Relaxed structures: Ta3NbW4

In Ta3NbW4, one Nb atom in 4 was replaced by Sc, Ti or Cr. All runs used one cell of 32 atoms, in which the atoms and the lattice relaxed.

Ta3NbW4 (Pmmm), relaxed in r2SCAN+rVV10:
{"group": "Pmmm", "cell": {"a": 3.217, "b": 4.546, "c": 9.106}, "sites": [["Nb", "1c", 0, 0, 0.5], ["Ta", "1a", 0, 0, 0], ["Ta", "2r", 0, 0.5, 0.2492], ["W", "1f", 0.5, 0.5, 0], ["W", "1h", 0.5, 0.5, 0.5], ["W", "2s", 0.5, 0, 0.2503]]}

Ta3NbW4 (Pmmm), relaxed in HISS:
{"group": "Pmmm", "cell": {"a": 3.213, "b": 4.539, "c": 9.145}, "sites": [["Nb", "1c", 0, 0, 0.5], ["Ta", "1a", 0, 0, 0], ["Ta", "2r", 0, 0.5, 0.249], ["W", "1f", 0.5, 0.5, 0], ["W", "1h", 0.5, 0.5, 0.5], ["W", "2s", 0.5, 0, 0.2509]]}

Sc substituting for Nb in Ta3NbW4 (Pmmm), 1 in 4, relaxed in r2SCAN:
{"group": "Fmmm", "cell": {"a": 9.141, "b": 12.914, "c": 18.29}, "sites": [["Nb", "4a", 0, 0, 0], ["Nb", "8h", 0, 0.2477, 0.5], ["Sc", "4b", 0, 0, 0.5], ["Ta", "8c", 0, 0.25, 0.25], ["Ta", "8i", 0, 0, 0.2494], ["Ta", "16j", 0.25, 0.25, 0.1254], ["Ta", "16n", 0.2481, 0, 0.3753], ["W", "16k", 0.25, 0.1247, 0.25], ["W", "16m", 0, 0.1247, 0.1248], ["W", "16m", 0, 0.1265, 0.3732], ["W", "16o", 0.246, 0.1267, 0]]}

Sc substituting for Nb in Ta3NbW4 (Pmmm), 1 in 4, relaxed in PBEsol:
{"group": "Fmmm", "cell": {"a": 9.091, "b": 12.836, "c": 18.167}, "sites": [["Nb", "4a", 0, 0, 0], ["Nb", "8h", 0, 0.2482, 0.5], ["Sc", "4b", 0, 0, 0.5], ["Ta", "8c", 0, 0.25, 0.25], ["Ta", "8i", 0, 0, 0.2496], ["Ta", "16j", 0.25, 0.25, 0.1253], ["Ta", "16n", 0.2483, 0, 0.3753], ["W", "16k", 0.25, 0.1248, 0.25], ["W", "16m", 0, 0.1246, 0.1247], ["W", "16m", 0, 0.1265, 0.3734], ["W", "16o", 0.2463, 0.1265, 0]]}

Sc substituting for Nb in Ta3NbW4 (Pmmm), 1 in 4, relaxed in r2SCAN+rVV10:
{"group": "Fmmm", "cell": {"a": 9.117, "b": 12.877, "c": 18.237}, "sites": [["Nb", "4a", 0, 0, 0], ["Nb", "8h", 0, 0.2477, 0.5], ["Sc", "4b", 0, 0, 0.5], ["Ta", "8c", 0, 0.25, 0.25], ["Ta", "8i", 0, 0, 0.2495], ["Ta", "16j", 0.25, 0.25, 0.1254], ["Ta", "16n", 0.2481, 0, 0.3753], ["W", "16k", 0.25, 0.1247, 0.25], ["W", "16m", 0, 0.1247, 0.1248], ["W", "16m", 0, 0.1265, 0.3732], ["W", "16o", 0.2462, 0.1266, 0]]}

Sc substituting for Nb in Ta3NbW4 (Pmmm), 1 in 4, relaxed in HSE06:
{"group": "Fmmm", "cell": {"a": 9.125, "b": 12.904, "c": 18.278}, "sites": [["Nb", "4a", 0, 0, 0], ["Nb", "8h", 0, 0.2466, 0.5], ["Sc", "4b", 0, 0, 0.5], ["Ta", "8c", 0, 0.25, 0.25], ["Ta", "8i", 0, 0, 0.2493], ["Ta", "16j", 0.25, 0.25, 0.1253], ["Ta", "16n", 0.2477, 0, 0.3755], ["W", "16k", 0.25, 0.1246, 0.25], ["W", "16m", 0, 0.1248, 0.1244], ["W", "16m", 0, 0.1265, 0.3732], ["W", "16o", 0.2459, 0.1269, 0]]}

Ti substituting for Nb in Ta3NbW4 (Pmmm), 1 in 4, relaxed in r2SCAN:
{"group": "Fmmm", "cell": {"a": 9.111, "b": 12.891, "c": 18.241}, "sites": [["Nb", "4b", 0, 0, 0.5], ["Nb", "8h", 0, 0.2483, 0], ["Ta", "8c", 0, 0.25, 0.25], ["Ta", "8i", 0, 0, 0.2502], ["Ta", "16j", 0.25, 0.25, 0.1251], ["Ta", "16n", 0.2483, 0, 0.1246], ["Ti", "4a", 0, 0, 0], ["W", "16k", 0.25, 0.1249, 0.25], ["W", "16m", 0, 0.1249, 0.3754], ["W", "16m", 0, 0.125, 0.1248], ["W", "16o", 0.2498, 0.125, 0.5]]}

Ti substituting for Nb in Ta3NbW4 (Pmmm), 1 in 4, relaxed in PBEsol:
{"group": "Fmmm", "cell": {"a": 9.066, "b": 12.816, "c": 18.115}, "sites": [["Nb", "4a", 0, 0, 0], ["Nb", "8h", 0, 0.2486, 0.5], ["Ta", "8c", 0, 0.25, 0.25], ["Ta", "8i", 0, 0, 0.2499], ["Ta", "16j", 0.25, 0.25, 0.125], ["Ta", "16n", 0.2485, 0, 0.3754], ["Ti", "4b", 0, 0, 0.5], ["W", "16k", 0.25, 0.1249, 0.25], ["W", "16m", 0, 0.1249, 0.1245], ["W", "16m", 0, 0.125, 0.3754], ["W", "16o", 0.25, 0.1249, 0]]}

Ti substituting for Nb in Ta3NbW4 (Pmmm), 1 in 4, relaxed in r2SCAN+rVV10:
{"group": "Fmmm", "cell": {"a": 9.088, "b": 12.853, "c": 18.191}, "sites": [["Nb", "4b", 0, 0, 0.5], ["Nb", "8h", 0, 0.2483, 0], ["Ta", "8c", 0, 0.25, 0.25], ["Ta", "8i", 0, 0, 0.2501], ["Ta", "16j", 0.25, 0.25, 0.1251], ["Ta", "16n", 0.2484, 0, 0.1246], ["Ti", "4a", 0, 0, 0], ["W", "16k", 0.25, 0.1249, 0.25], ["W", "16m", 0, 0.1249, 0.3754], ["W", "16m", 0, 0.125, 0.1248], ["W", "16o", 0.2498, 0.125, 0.5]]}

Ti substituting for Nb in Ta3NbW4 (Pmmm), 1 in 4, relaxed in HSE06:
{"group": "Fmmm", "cell": {"a": 9.083, "b": 12.882, "c": 18.247}, "sites": [["Nb", "4b", 0, 0, 0.5], ["Nb", "8h", 0, 0.2478, 0], ["Ta", "8c", 0, 0.25, 0.25], ["Ta", "8i", 0, 0, 0.2503], ["Ta", "16j", 0.25, 0.25, 0.1251], ["Ta", "16n", 0.2481, 0, 0.1244], ["Ti", "4a", 0, 0, 0], ["W", "16k", 0.25, 0.1249, 0.25], ["W", "16m", 0, 0.125, 0.3758], ["W", "16m", 0, 0.125, 0.1245], ["W", "16o", 0.2497, 0.1252, 0.5]]}

Cr substituting for Nb in Ta3NbW4 (Pmmm), 1 in 4, relaxed in r2SCAN:
{"group": "Fmmm", "cell": {"a": 9.086, "b": 12.855, "c": 18.189}, "sites": [["Cr", "4a", 0, 0, 0], ["Nb", "4b", 0, 0, 0.5], ["Nb", "8h", 0, 0.2489, 0], ["Ta", "8c", 0, 0.25, 0.25], ["Ta", "8i", 0, 0, 0.2496], ["Ta", "16j", 0.25, 0.25, 0.1249], ["Ta", "16n", 0.2495, 0, 0.1247], ["W", "16k", 0.25, 0.125, 0.25], ["W", "16m", 0, 0.1227, 0.1222], ["W", "16m", 0, 0.1255, 0.3758], ["W", "16o", 0.2451, 0.1231, 0]]}

Cr substituting for Nb in Ta3NbW4 (Pmmm), 1 in 4, relaxed in PBEsol:
{"group": "Fmmm", "cell": {"a": 9.048, "b": 12.772, "c": 18.072}, "sites": [["Cr", "4b", 0, 0, 0.5], ["Nb", "4a", 0, 0, 0], ["Nb", "8h", 0, 0.2488, 0.5], ["Ta", "8c", 0, 0.25, 0.25], ["Ta", "8i", 0, 0, 0.2504], ["Ta", "16j", 0.25, 0.25, 0.1248], ["Ta", "16n", 0.2492, 0, 0.3754], ["W", "16k", 0.25, 0.125, 0.25], ["W", "16m", 0, 0.1229, 0.3777], ["W", "16m", 0, 0.1254, 0.1242], ["W", "16o", 0.2456, 0.1233, 0.5]]}

Cr substituting for Nb in Ta3NbW4 (Pmmm), 1 in 4, relaxed in r2SCAN+rVV10:
{"group": "Fmmm", "cell": {"a": 9.063, "b": 12.818, "c": 18.14}, "sites": [["Cr", "4a", 0, 0, 0], ["Nb", "4b", 0, 0, 0.5], ["Nb", "8h", 0, 0.2489, 0], ["Ta", "8c", 0, 0.25, 0.25], ["Ta", "8i", 0, 0, 0.2496], ["Ta", "16j", 0.25, 0.25, 0.1249], ["Ta", "16n", 0.2495, 0, 0.1247], ["W", "16k", 0.25, 0.125, 0.25], ["W", "16m", 0, 0.1227, 0.1222], ["W", "16m", 0, 0.1255, 0.3758], ["W", "16o", 0.2451, 0.1231, 0]]}

Cr substituting for Nb in Ta3NbW4 (Pmmm), 1 in 4, relaxed in HSE06:
{"group": "Fmmm", "cell": {"a": 9.057, "b": 12.844, "c": 18.192}, "sites": [["Cr", "4a", 0, 0, 0], ["Nb", "4b", 0, 0, 0.5], ["Nb", "8h", 0, 0.2493, 0], ["Ta", "8c", 0, 0.25, 0.25], ["Ta", "8i", 0, 0, 0.2496], ["Ta", "16j", 0.25, 0.25, 0.125], ["Ta", "16n", 0.2498, 0, 0.3751], ["W", "16k", 0.25, 0.1251, 0.25], ["W", "16m", 0, 0.1223, 0.1215], ["W", "16m", 0, 0.1256, 0.3761], ["W", "16o", 0.244, 0.1228, 0]]}

Cr substituting for Nb in Ta3NbW4 (Pmmm), 1 in 4, relaxed in HISS:
{"group": "Fmmm", "cell": {"a": 9.058, "b": 12.812, "c": 18.184}, "sites": [["Cr", "4a", 0, 0, 0], ["Nb", "4b", 0, 0, 0.5], ["Nb", "8h", 0, 0.2497, 0], ["Ta", "8c", 0, 0.25, 0.25], ["Ta", "8i", 0, 0, 0.2494], ["Ta", "16j", 0.25, 0.25, 0.125], ["Ta", "16n", 0.249, 0, 0.3748], ["W", "16k", 0.25, 0.1251, 0.25], ["W", "16m", 0, 0.1219, 0.1211], ["W", "16m", 0, 0.1258, 0.3761], ["W", "16o", 0.2434, 0.1226, 0]]}
